Relaxed structures from a DFT study of Mo on C's site in C (Fd-3m)

They can include metastable forms and reference structures, such as a clean host or a free molecule. Learned potentials proposed many of the starting structures, and made any amorphous part.

A periodic cell (C279Mo, charge -1, atomic moments summing to 0.9 μB), relaxed in r2SCAN:
280
Lattice="0 -7.1195 10.6792 -7.1195 -10.6792 0 10.6792 0 -7.1195" pbc="T T T"
Mo 3.998 -10.237 -6.673
C 9.295 -1.393 -6.701
C 4.891 -7.549 -5.787
C 6.677 -5.779 -5.784
C 8.451 -4.009 -5.784
C 8.449 -0.445 -5.791
C 2.932 -9.156 -5.603
C 2.182 -10.211 -4.854
C 5.782 -6.669 -4.896
C 7.564 -4.894 -4.894
C 5.782 -3.115 -4.894
C 9.346 -3.12 -4.894
C 7.563 -1.336 -4.897
C 3.976 -8.396 -4.847
C 3.12 -11.122 -4.002
C 1.298 -9.345 -3.969
C 4.887 -9.343 -4.003
C 6.671 -7.564 -4.008
C 3.113 -7.518 -3.965
C 4.893 -5.776 -4.001
C 6.675 -4.002 -4.004
C 4.894 -2.225 -4.003
C 8.457 -2.224 -4.007
C 6.672 -0.446 -4.002
C 2.226 -12.014 -3.114
C 0.426 -10.231 -3.096
C 4.003 -10.231 -3.117
C 5.78 -8.453 -3.117
C 2.216 -8.444 -3.099
C 0.444 -6.671 -3.113
C 7.562 -6.676 -3.117
C 3.998 -6.65 -3.094
C 2.224 -4.89 -3.11
C 5.785 -4.89 -3.115
C 4.004 -3.112 -3.111
C 7.567 -3.113 -3.116
C 5.785 -1.336 -3.114
C 3.115 -12.908 -2.223
C -2.222 -11.124 -2.226
C 1.331 -11.124 -2.221
C 4.895 -11.121 -2.228
C -0.455 -9.344 -2.214
C 3.11 -9.341 -2.223
C 1.331 -7.56 -2.216
C 4.89 -7.559 -2.225
C -0.443 -5.784 -2.225
C 3.115 -5.771 -2.212
C 6.673 -5.784 -2.228
C 1.336 -4.008 -2.225
C 4.896 -4.002 -2.222
C 8.455 -4.005 -2.227
C 3.114 -2.224 -2.221
C 6.677 -2.225 -2.226
C 2.225 -13.795 -1.336
C 0.445 -12.015 -1.333
C 4.005 -12.008 -1.342
C -1.339 -10.233 -1.329
C 2.222 -10.232 -1.334
C 5.783 -10.233 -1.338
C 0.441 -8.452 -1.329
C 4.001 -8.452 -1.335
C 7.559 -8.456 -1.34
C -3.1 -8.445 -1.341
C -1.33 -6.67 -1.335
C 2.223 -6.67 -1.328
C 5.779 -6.675 -1.34
C 0.447 -4.896 -1.334
C 4.006 -4.89 -1.327
C 7.565 -4.896 -1.338
C 2.226 -3.118 -1.331
C 5.789 -3.115 -1.334
C 4.008 -1.335 -1.331
C 4.893 -12.892 -0.459
C 6.662 -7.565 -0.457
C 8.453 -5.786 -0.451
C 3.115 -14.682 -0.449
C 1.335 -12.905 -0.445
C -3.999 -11.123 -0.438
C -0.445 -11.124 -0.443
C 3.112 -11.121 -0.448
C -2.224 -9.341 -0.442
C 1.333 -9.343 -0.443
C 4.89 -9.344 -0.449
C -0.445 -7.562 -0.441
C 3.113 -7.564 -0.443
C -3.965 -7.519 -0.445
C -2.213 -5.772 -0.445
C 1.336 -5.784 -0.441
C 4.895 -5.786 -0.444
C -0.443 -4.008 -0.446
C 3.121 -4.008 -0.439
C 6.678 -4.007 -0.446
C 1.335 -2.238 -0.44
C 4.901 -2.229 -0.443
C 0.448 -13.796 0.446
C 4.008 -13.771 0.422
C -1.332 -12.016 0.447
C 2.223 -12.01 0.442
C 5.784 -12.008 0.438
C -3.114 -10.234 0.448
C 0.444 -10.233 0.446
C 4.001 -10.233 0.442
C -1.334 -8.451 0.447
C 2.224 -8.454 0.446
C 5.778 -8.457 0.439
C -4.846 -8.398 0.418
C -3.093 -6.651 0.441
C 0.446 -6.674 0.448
C 4.005 -6.677 0.446
C 7.547 -6.68 0.423
C -1.329 -4.891 0.445
C 2.228 -4.898 0.449
C 5.792 -4.903 0.446
C 9.347 -4.896 0.443
C 0.448 -3.123 0.447
C 4.029 -3.138 0.452
C 2.276 -1.39 0.474
C 1.338 -14.686 1.336
C -3.962 -12.949 1.337
C -0.442 -12.906 1.335
C 3.113 -12.897 1.328
C -2.221 -11.126 1.338
C 1.333 -11.121 1.333
C 4.89 -11.123 1.331
C -4.001 -9.344 1.33
C -0.445 -9.343 1.336
C 3.113 -9.344 1.334
C 6.665 -9.349 1.329
C -2.221 -7.558 1.336
C 1.335 -7.565 1.336
C 4.893 -7.567 1.333
C 8.419 -7.565 1.298
C -0.443 -5.785 1.338
C 3.117 -5.789 1.337
C 6.675 -5.791 1.331
C 10.24 -5.787 1.33
C 1.339 -4.012 1.34
C 4.909 -4.02 1.335
C -0.442 -2.24 1.334
C -5.603 -11.31 1.515
C 4.031 -15.519 2.175
C -1.33 -13.799 2.225
C 2.225 -13.789 2.224
C -3.099 -12.023 2.232
C 0.445 -12.011 2.223
C 4.001 -12.011 2.221
C -1.334 -10.233 2.226
C 2.224 -10.233 2.224
C 5.777 -10.239 2.221
C -3.114 -8.453 2.223
C 0.445 -8.454 2.225
C 4.003 -8.456 2.224
C 7.549 -8.466 2.215
C -1.333 -6.675 2.227
C 2.226 -6.677 2.226
C 5.785 -6.68 2.223
C 9.304 -6.699 2.183
C 0.448 -4.9 2.229
C 4.011 -4.904 2.227
C 7.565 -4.898 2.225
C 2.236 -3.136 2.236
C -6.647 -12.07 2.274
C -4.854 -10.256 2.264
C 1.331 -16.467 3.119
C -0.446 -14.683 3.114
C 3.115 -14.67 3.115
C -2.218 -12.907 3.117
C 1.33 -12.897 3.113
C 4.891 -12.9 3.111
C -3.97 -11.122 3.149
C -0.445 -11.122 3.114
C 3.113 -11.122 3.113
C 6.66 -11.136 3.113
C 8.413 -9.39 3.115
C -2.222 -9.342 3.117
C 1.335 -9.344 3.114
C 4.892 -9.346 3.113
C -0.443 -7.564 3.116
C 3.115 -7.567 3.115
C 6.672 -7.57 3.112
C -2.227 -5.786 3.115
C 1.337 -5.789 3.118
C 4.897 -5.79 3.115
C -0.444 -4.013 3.12
C 3.12 -4.017 3.12
C -5.784 -12.95 3.155
C -1.334 -15.576 4.003
C 2.175 -15.517 4.03
C -3.111 -13.798 4.005
C 0.424 -13.773 4.006
C 4.001 -13.786 4.003
C -4.887 -12.023 4.018
C -1.337 -12.009 4.007
C 2.222 -12.01 4.003
C 5.777 -12.017 4.003
C 7.54 -10.259 4.001
C -3.099 -10.236 4.021
C 0.445 -10.233 4.003
C 4.003 -10.234 4.003
C -1.334 -8.454 4.004
C 2.226 -8.456 4.004
C 5.782 -8.458 4.003
C 0.446 -6.677 4.006
C 4.007 -6.679 4.005
C 7.565 -6.677 4.002
C -1.335 -4.899 4.005
C 2.228 -4.904 4.01
C 0.45 -3.14 4.027
C -0.444 -16.464 4.893
C -2.223 -14.686 4.893
C 1.294 -14.64 4.893
C -4.001 -12.908 4.899
C -0.456 -12.894 4.891
C 3.111 -12.896 4.896
C -2.218 -11.121 4.902
C 1.334 -11.122 4.892
C 4.891 -11.124 4.895
C -4.006 -9.343 4.893
C -0.444 -9.344 4.894
C 3.115 -9.346 4.893
C 6.669 -9.349 4.894
C -2.227 -7.566 4.892
C 1.337 -7.567 4.895
C 4.896 -7.568 4.894
C -0.445 -5.788 4.896
C 3.118 -5.79 4.895
C 1.335 -4.019 4.907
C -3.11 -15.575 5.78
C 0.43 -15.565 5.791
C -4.892 -13.795 5.784
C -1.339 -13.792 5.784
C 2.215 -13.773 5.792
C -3.113 -12.015 5.787
C 0.441 -12.014 5.779
C 4.002 -12.009 5.787
C -1.332 -10.238 5.784
C 2.225 -10.234 5.783
C 0.446 -8.457 5.783
C 4.005 -8.457 5.783
C -1.336 -6.678 5.782
C 2.227 -6.678 5.785
C 5.79 -6.675 5.779
C 0.447 -4.903 5.79
C -2.214 -16.465 6.665
C -4.001 -14.683 6.669
C -0.451 -14.68 6.677
C -2.226 -12.905 6.674
C 1.331 -12.895 6.678
C -4.006 -11.122 6.671
C -0.444 -11.135 6.664
C 3.114 -11.12 6.677
C -2.228 -9.347 6.666
C 1.336 -9.348 6.67
C -0.446 -7.568 6.671
C 3.119 -7.567 6.672
C 1.337 -5.789 6.676
C -3.096 -17.352 7.546
C 0.443 -10.257 7.544
C -1.342 -8.465 7.548
C -4.886 -15.567 7.55
C -1.335 -15.571 7.565
C -3.114 -13.793 7.563
C -1.336 -12.02 7.561
C -3.117 -10.236 7.56
C 2.224 -8.455 7.564
C 0.446 -6.678 7.565
C -3.969 -16.466 8.42
C -5.786 -14.64 8.413
C -4.004 -12.897 8.449
C -2.228 -11.131 8.449
C -0.444 -9.388 8.415
C -2.219 -14.68 8.453
C 1.33 -7.565 8.451
C -4.853 -17.332 9.305
C -4.889 -13.776 9.334
C -3.116 -12.014 9.34
C -1.343 -10.254 9.335
C 0.42 -8.511 9.297
C -5.605 -16.279 10.056
C -0.626 -7.753 10.053

A periodic cell (C279Mo, charge +1, atomic moments summing to 0.9 μB), relaxed in r2SCAN:
280
Lattice="0 -7.1195 10.6792 -7.1195 -10.6792 0 10.6792 0 -7.1195" pbc="T T T"
Mo 3.942 -10.236 -6.674
C 9.275 -1.391 -6.698
C 4.898 -7.553 -5.786
C 6.679 -5.78 -5.784
C 8.451 -4.007 -5.786
C 8.425 -0.446 -5.786
C 2.903 -9.155 -5.596
C 3.992 -8.413 -4.854
C 5.788 -6.67 -4.892
C 7.566 -4.894 -4.893
C 5.781 -3.117 -4.894
C 9.344 -3.115 -4.896
C 7.554 -1.338 -4.894
C 2.156 -10.212 -4.839
C 3.11 -11.111 -3.996
C 1.285 -9.337 -3.961
C 4.898 -9.345 -3.994
C 6.678 -7.563 -4.004
C 3.108 -7.529 -3.97
C 4.895 -5.779 -4.002
C 6.676 -4.003 -4.005
C 4.894 -2.226 -4.004
C 8.454 -2.223 -4.007
C 6.668 -0.445 -4.001
C 2.223 -12.013 -3.114
C 0.422 -10.232 -3.092
C 4.005 -10.23 -3.109
C 5.786 -8.451 -3.113
C 2.212 -8.445 -3.097
C 0.443 -6.67 -3.111
C 4.001 -6.657 -3.099
C 7.566 -6.673 -3.116
C 2.225 -4.89 -3.111
C 5.787 -4.892 -3.115
C 4.007 -3.114 -3.114
C 7.567 -3.114 -3.116
C 5.787 -1.338 -3.115
C 3.116 -12.904 -2.224
C -2.213 -11.126 -2.229
C 1.332 -11.122 -2.22
C 4.896 -11.124 -2.223
C -0.454 -9.342 -2.212
C 3.11 -9.34 -2.22
C 1.33 -7.557 -2.214
C 4.89 -7.56 -2.224
C -0.444 -5.781 -2.224
C 3.115 -5.774 -2.215
C 6.674 -5.784 -2.228
C 1.336 -4.005 -2.225
C 4.898 -4.003 -2.224
C 8.457 -4.004 -2.227
C 3.12 -2.225 -2.224
C 6.68 -2.226 -2.226
C 2.226 -13.795 -1.335
C 0.449 -12.016 -1.332
C 4.004 -12.012 -1.336
C -1.331 -10.234 -1.329
C 2.223 -10.233 -1.332
C 5.783 -10.233 -1.335
C 0.443 -8.451 -1.328
C 4.001 -8.452 -1.333
C 7.561 -8.454 -1.34
C -3.092 -8.446 -1.34
C -1.328 -6.669 -1.334
C 2.224 -6.669 -1.329
C 5.778 -6.674 -1.341
C 0.447 -4.894 -1.335
C 4.006 -4.891 -1.332
C 7.566 -4.895 -1.339
C 2.23 -3.116 -1.335
C 5.793 -3.117 -1.336
C 4.024 -1.34 -1.338
C -3.967 -11.13 -0.451
C 6.66 -7.565 -0.458
C 8.451 -5.787 -0.452
C 3.116 -14.685 -0.447
C 1.337 -12.906 -0.444
C 4.896 -12.901 -0.449
C -0.439 -11.125 -0.443
C 3.113 -11.124 -0.445
C -2.212 -9.34 -0.443
C 1.335 -9.342 -0.441
C 4.889 -9.345 -0.447
C -0.441 -7.56 -0.441
C 3.113 -7.562 -0.443
C -3.959 -7.527 -0.444
C -2.213 -5.774 -0.445
C 1.336 -5.781 -0.442
C 4.893 -5.785 -0.446
C -0.445 -4.005 -0.448
C 3.121 -4.006 -0.442
C 6.679 -4.008 -0.446
C 1.341 -2.234 -0.442
C 4.91 -2.231 -0.445
C 0.449 -13.797 0.445
C 4.005 -13.788 0.437
C -1.323 -12.017 0.446
C 2.225 -12.015 0.445
C 5.783 -12.013 0.443
C -3.092 -10.234 0.448
C 0.449 -10.234 0.447
C 4.001 -10.235 0.444
C -1.325 -8.45 0.449
C 2.225 -8.453 0.447
C 5.774 -8.457 0.439
C -4.825 -8.408 0.44
C -3.09 -6.654 0.446
C 0.449 -6.671 0.448
C 4.003 -6.675 0.445
C 7.54 -6.679 0.421
C -1.329 -4.89 0.445
C 2.228 -4.895 0.447
C 5.788 -4.901 0.443
C 9.343 -4.898 0.442
C 0.449 -3.118 0.442
C 4.031 -3.134 0.447
C 2.297 -1.38 0.452
C 1.335 -14.688 1.336
C -3.956 -12.94 1.336
C -0.439 -12.907 1.336
C 3.114 -12.905 1.335
C -2.208 -11.126 1.339
C 1.337 -11.124 1.335
C 4.889 -11.127 1.333
C 6.659 -9.352 1.327
C -3.967 -9.336 1.343
C -0.438 -9.342 1.338
C 3.113 -9.345 1.335
C -2.211 -7.557 1.338
C 1.337 -7.563 1.336
C 4.888 -7.567 1.332
C 8.404 -7.573 1.29
C -0.44 -5.781 1.336
C 3.116 -5.785 1.336
C 6.667 -5.79 1.328
C 10.23 -5.799 1.325
C 1.34 -4.006 1.337
C 4.907 -4.016 1.335
C -0.448 -2.233 1.322
C -5.562 -11.26 1.472
C 4.011 -15.561 2.21
C -1.33 -13.798 2.225
C 2.222 -13.794 2.225
C -6.667 -12.028 2.24
C -3.09 -12.021 2.233
C 0.448 -12.013 2.225
C 4.001 -12.016 2.224
C -1.324 -10.232 2.228
C 2.225 -10.234 2.225
C 5.774 -10.24 2.222
C 0.45 -8.453 2.227
C 4.001 -8.456 2.224
C 7.537 -8.468 2.212
C -3.096 -8.448 2.231
C -1.327 -6.671 2.227
C 2.226 -6.675 2.226
C 5.777 -6.678 2.221
C 9.276 -6.699 2.167
C 0.449 -4.894 2.226
C 4.008 -4.899 2.225
C 7.555 -4.895 2.221
C 2.237 -3.124 2.227
C -4.824 -10.239 2.271
C 1.306 -16.466 3.114
C -0.451 -14.682 3.115
C 3.109 -14.676 3.127
C -5.775 -12.92 3.132
C -2.214 -12.907 3.119
C 1.331 -12.9 3.116
C 4.892 -12.905 3.114
C -0.44 -11.122 3.116
C 3.113 -11.125 3.115
C 6.659 -11.137 3.113
C 8.403 -9.388 3.107
C -2.21 -9.341 3.121
C 1.337 -9.343 3.115
C 4.888 -9.348 3.113
C -0.439 -7.562 3.116
C 3.114 -7.565 3.115
C 6.66 -7.571 3.109
C -2.222 -5.784 3.115
C 1.338 -5.784 3.115
C 4.892 -5.787 3.114
C -0.443 -4.005 3.115
C 3.12 -4.01 3.118
C -3.959 -11.123 3.152
C -1.34 -15.573 4.003
C 2.157 -15.519 4.026
C -3.112 -13.794 4.005
C 0.422 -13.773 4.007
C 4.003 -13.79 4.008
C -4.884 -12.014 4.015
C -1.334 -12.009 4.008
C 2.223 -12.012 4.005
C 5.778 -12.019 4.005
C 7.538 -10.257 4.001
C -3.092 -10.232 4.024
C 0.449 -10.233 4.005
C 4.002 -10.236 4.004
C -1.327 -8.452 4.006
C 2.226 -8.455 4.004
C 5.777 -8.459 4.003
C 0.449 -6.674 4.005
C 4.004 -6.677 4.004
C 7.545 -6.676 4.002
C -1.333 -4.894 4.004
C 2.228 -4.897 4.006
C 0.447 -3.122 4.012
C -0.455 -16.461 4.895
C -2.227 -14.683 4.894
C 1.286 -14.641 4.901
C -4.001 -12.906 4.899
C -0.456 -12.894 4.895
C 3.111 -12.899 4.899
C -2.215 -11.122 4.904
C 1.335 -11.122 4.895
C 4.891 -11.125 4.895
C 6.664 -9.351 4.894
C -4.003 -9.344 4.897
C -0.441 -9.344 4.895
C 3.115 -9.345 4.893
C -2.224 -7.564 4.892
C 1.337 -7.565 4.894
C 4.892 -7.567 4.893
C -0.443 -5.785 4.893
C 3.116 -5.786 4.894
C 1.338 -4.009 4.898
C -3.112 -15.574 5.781
C 0.421 -15.563 5.795
C -4.892 -13.794 5.784
C -1.341 -13.79 5.786
C 2.213 -13.777 5.793
C -3.114 -12.014 5.788
C 0.442 -12.012 5.783
C 4.003 -12.012 5.787
C -1.33 -10.236 5.785
C 2.227 -10.234 5.783
C 0.448 -8.456 5.782
C 4.006 -8.457 5.782
C -1.335 -6.675 5.781
C 2.228 -6.677 5.783
C 5.784 -6.675 5.781
C 0.446 -4.897 5.785
C -2.215 -16.463 6.665
C -4.001 -14.683 6.67
C -0.455 -14.677 6.68
C -2.227 -12.904 6.675
C 1.331 -12.895 6.68
C -4.008 -11.125 6.672
C -0.444 -11.13 6.669
C 3.115 -11.121 6.677
C -2.23 -9.348 6.666
C 1.337 -9.347 6.67
C -0.447 -7.569 6.668
C 3.121 -7.566 6.669
C 1.339 -5.786 6.671
C -3.091 -17.354 7.545
C 0.445 -10.249 7.55
C -1.346 -8.463 7.546
C -4.884 -15.574 7.554
C -1.335 -15.57 7.566
C -3.114 -13.794 7.564
C -1.336 -12.018 7.562
C -3.12 -10.237 7.56
C 2.23 -8.456 7.561
C 0.447 -6.679 7.558
C -3.958 -16.464 8.418
C -5.776 -14.669 8.437
C -2.23 -11.131 8.448
C -0.451 -9.378 8.42
C 1.34 -7.563 8.443
C -2.216 -14.678 8.453
C -4.004 -12.901 8.451
C -4.824 -17.348 9.299
C -4.886 -13.786 9.343
C -3.117 -12.016 9.342
C -1.346 -10.25 9.335
C 0.434 -8.495 9.303
C -0.657 -7.754 10.044
C -5.563 -16.328 10.098

A periodic cell (C127Mo, charge +2), relaxed in HSE06:
128
Lattice="7.1195 -7.1195 0 7.1195 0 7.1195 0 -7.1195 7.1195" pbc="T T T"
C 3.113 -2.221 1.33
C 1.358 -0.456 1.34
C 4.87 -3.979 1.361
C 6.534 -5.642 1.626
C 7.55 -8.45 2.218
C 3.991 -4.895 2.236
C 2.22 -3.11 2.218
C 5.734 -6.679 2.301
C 6.673 -7.57 3.134
C 8.463 -5.783 3.134
C 3.112 -3.997 3.111
C 1.334 -2.22 3.108
C 4.888 -2.222 3.109
C 3.112 -0.442 3.108
C 4.864 -5.787 3.153
C 6.675 -3.974 3.152
C 7.565 -10.229 3.997
C 5.786 -8.462 4.013
C 9.34 -8.45 3.997
C 4.009 -6.681 4.008
C 7.566 -6.677 4.014
C 2.238 -4.896 3.992
C 5.782 -4.894 4.021
C 4.004 -3.115 4.002
C 6.682 -9.346 4.897
C 4.904 -7.57 4.899
C 8.457 -7.566 4.896
C 3.156 -5.786 4.864
C 6.679 -5.788 4.902
C 10.237 -5.791 4.897
C 1.365 -3.985 4.872
C 4.899 -4.008 4.895
C 8.462 -4.013 4.9
C 6.675 -2.265 4.862
C 3.112 -2.223 4.885
C 4.87 -0.473 4.867
C 7.584 -11.973 5.742
C 2.304 -6.68 5.736
C 5.784 -10.231 5.782
C 9.357 -10.224 5.783
C 4.016 -8.463 5.785
C 7.568 -8.455 5.787
C 11.111 -8.468 5.782
C 5.791 -6.679 5.788
C 9.344 -6.678 5.787
C 4.024 -4.894 5.781
C 7.568 -4.901 5.788
C 5.782 -3.134 5.781
C 1.628 -5.661 6.55
C 6.534 -0.74 6.53
C 6.684 -11.095 6.681
C 4.902 -9.346 6.678
C 8.462 -9.341 6.674
C 3.141 -7.572 6.669
C 6.681 -7.567 6.677
C 10.23 -7.572 6.674
C 4.907 -5.788 6.675
C 8.458 -5.789 6.677
C 11.984 -5.794 6.682
C 3.156 -3.976 6.673
C 6.679 -4.015 6.675
C 10.237 -4.01 6.678
C 4.864 -2.266 6.673
C 8.464 -2.246 6.67
Mo 7.241 -13.486 7.253
C 2.224 -8.451 7.55
C 5.74 -11.971 7.586
C 9.423 -11.967 7.569
C 3.998 -10.228 7.565
C 7.573 -10.224 7.571
C 11.128 -10.24 7.569
C 5.789 -8.455 7.566
C 9.346 -8.457 7.567
C 12.853 -8.532 7.568
C 4.019 -6.677 7.564
C 7.568 -6.679 7.566
C 11.111 -6.684 7.571
C 5.791 -4.901 7.567
C 9.344 -4.899 7.566
C 7.567 -3.127 7.564
C 8.462 -11.115 8.456
C 6.678 -9.341 8.458
C 10.238 -9.348 8.456
C 4.902 -7.566 8.453
C 8.458 -7.567 8.455
C 12.004 -7.569 8.457
C 3.141 -5.782 8.46
C 6.681 -5.789 8.455
C 10.23 -5.786 8.459
C 4.904 -4.012 8.458
C 8.457 -4.009 8.453
C 6.673 -2.247 8.458
C 9.344 -13.782 9.338
C 9.352 -10.234 9.35
C 12.906 -10.245 9.35
C 4 -8.45 9.338
C 7.569 -8.457 9.344
C 11.123 -8.462 9.35
C 5.789 -6.678 9.342
C 9.346 -6.68 9.344
C 7.568 -4.899 9.342
C 7.574 -11.965 9.417
C 11.136 -12.017 9.351
C 5.783 -10.222 9.355
C 10.242 -11.129 10.238
C 12.02 -9.351 10.238
C 8.46 -9.347 10.235
C 6.678 -7.571 10.228
C 10.238 -7.568 10.235
C 4.902 -5.791 10.234
C 8.462 -5.786 10.228
C 6.682 -4.01 10.234
C 11.117 -13.797 11.116
C 9.352 -12.017 11.133
C 12.903 -12.014 11.118
C 7.572 -10.24 11.127
C 11.128 -10.239 11.126
C 5.784 -8.467 11.109
C 9.351 -8.462 11.121
C 7.573 -6.684 11.111
C 12.019 -11.129 12.016
C 10.242 -9.351 12.017
C 8.462 -7.568 12.002
C 6.684 -5.793 11.982
C 12.859 -13.818 12.858
C 11.12 -12.014 12.902
C 9.352 -10.246 12.904
C 7.574 -8.53 12.853

A periodic cell (C127Mo, charge +1, net moment 1 μB), relaxed in HSE06:
128
Lattice="7.1195 -7.1195 0 7.1195 0 7.1195 0 -7.1195 7.1195" pbc="T T T"
C 4.856 -3.971 1.337
C 3.146 -2.245 1.328
C 1.555 -0.549 1.434
C 6.468 -5.58 1.537
C 7.568 -8.455 2.222
C 3.983 -4.888 2.23
C 2.226 -3.116 2.22
C 5.72 -6.65 2.276
C 6.674 -7.549 3.117
C 4.856 -5.781 3.146
C 8.46 -5.786 3.12
C 3.107 -4.002 3.116
C 6.673 -3.978 3.14
C 1.341 -2.229 3.117
C 4.896 -2.224 3.111
C 3.145 -0.441 3.133
C 7.563 -10.235 4.002
C 5.788 -8.454 4
C 9.346 -8.452 4.003
C 4.002 -6.675 4.006
C 7.566 -6.671 4.005
C 2.226 -4.898 4.002
C 5.778 -4.891 4.014
C 4.001 -3.115 4.002
C 6.679 -9.344 4.893
C 4.905 -7.565 4.89
C 8.455 -7.565 4.892
C 3.145 -5.789 4.872
C 6.677 -5.782 4.894
C 10.233 -5.785 4.892
C 1.341 -4.001 4.888
C 4.896 -4.006 4.894
C 8.457 -4.005 4.893
C 6.673 -2.252 4.865
C 3.107 -2.228 4.889
C 4.856 -0.45 4.859
C 2.289 -6.674 5.747
C 7.568 -12.014 5.783
C 5.788 -10.236 5.783
C 9.346 -10.234 5.785
C 4.024 -8.46 5.777
C 7.566 -8.455 5.782
C 11.102 -8.462 5.775
C 5.792 -6.675 5.782
C 9.339 -6.674 5.781
C 4.018 -4.894 5.781
C 7.566 -4.895 5.782
C 5.778 -3.126 5.778
C 6.468 -0.65 6.468
C 1.555 -5.681 6.571
C 6.674 -11.12 6.688
C 4.905 -9.347 6.672
C 8.455 -9.345 6.672
C 3.154 -7.572 6.665
C 6.68 -7.565 6.672
C 10.223 -7.567 6.67
C 4.909 -5.784 6.671
C 8.454 -5.784 6.672
C 11.99 -5.789 6.676
C 3.146 -3.985 6.676
C 6.677 -4.007 6.67
C 10.233 -4.005 6.673
C 4.856 -2.259 6.668
C 8.461 -2.233 6.673
C 12.84 -8.508 7.538
Mo 7.439 -13.794 7.562
C 5.721 -11.961 7.586
C 9.408 -11.979 7.562
C 4.002 -10.231 7.562
C 7.566 -10.232 7.566
C 11.122 -10.238 7.562
C 2.289 -8.49 7.562
C 5.792 -8.455 7.562
C 9.339 -8.456 7.563
C 4.027 -6.675 7.562
C 7.566 -6.675 7.562
C 11.105 -6.675 7.562
C 5.792 -4.894 7.562
C 9.339 -4.894 7.561
C 7.566 -3.118 7.558
C 11.99 -7.561 8.448
C 6.673 -2.23 8.437
C 8.461 -11.117 8.451
C 6.678 -9.343 8.455
C 10.233 -9.345 8.452
C 4.909 -7.566 8.453
C 8.454 -7.565 8.453
C 3.154 -5.778 8.459
C 6.68 -5.785 8.453
C 10.224 -5.782 8.455
C 4.905 -4.003 8.452
C 8.455 -4.005 8.452
C 11.143 -12.009 9.347
C 5.778 -10.223 9.346
C 9.347 -10.232 9.345
C 12.908 -10.233 9.342
C 4.018 -8.456 9.343
C 7.566 -8.455 9.342
C 11.117 -8.456 9.344
C 5.792 -6.675 9.342
C 9.339 -6.676 9.343
C 7.566 -4.895 9.342
C 9.408 -13.795 9.377
C 7.557 -11.973 9.383
C 10.241 -11.124 10.232
C 8.457 -9.344 10.232
C 12.018 -9.343 10.23
C 6.677 -7.567 10.23
C 10.233 -7.564 10.233
C 4.905 -5.785 10.234
C 8.455 -5.785 10.232
C 6.679 -4.005 10.232
C 11.122 -13.794 11.118
C 9.347 -12.012 11.123
C 12.907 -12.015 11.124
C 7.564 -10.235 11.122
C 11.128 -10.235 11.122
C 5.778 -8.459 11.111
C 9.347 -8.457 11.12
C 7.566 -6.679 11.12
C 12.018 -11.126 12.014
C 10.241 -9.345 12.012
C 8.46 -7.563 12.005
C 6.674 -5.801 12.007
C 12.84 -13.819 12.848
C 11.117 -12.013 12.9
C 9.347 -10.237 12.899
C 7.557 -8.496 12.861
